Relaxed structures: BaPbO3

In BaPbO3, every Pb atom was replaced by Ti, Zr or Sn. Each began in the structure of BaPbO3, and the atoms and the lattice relaxed within its symmetry.

BaSnO3 (Pm-3m), held on the lattice of BaPbO3, relaxed in LDA (VASP):
{"group": "Pm-3m", "cell": {"a": 4.252}, "sites": [["Ba", "1b", 0.5, 0.5, 0.5], ["O", "3d", 0, 0, 0.5], ["Sn", "1a", 0, 0, 0]]}
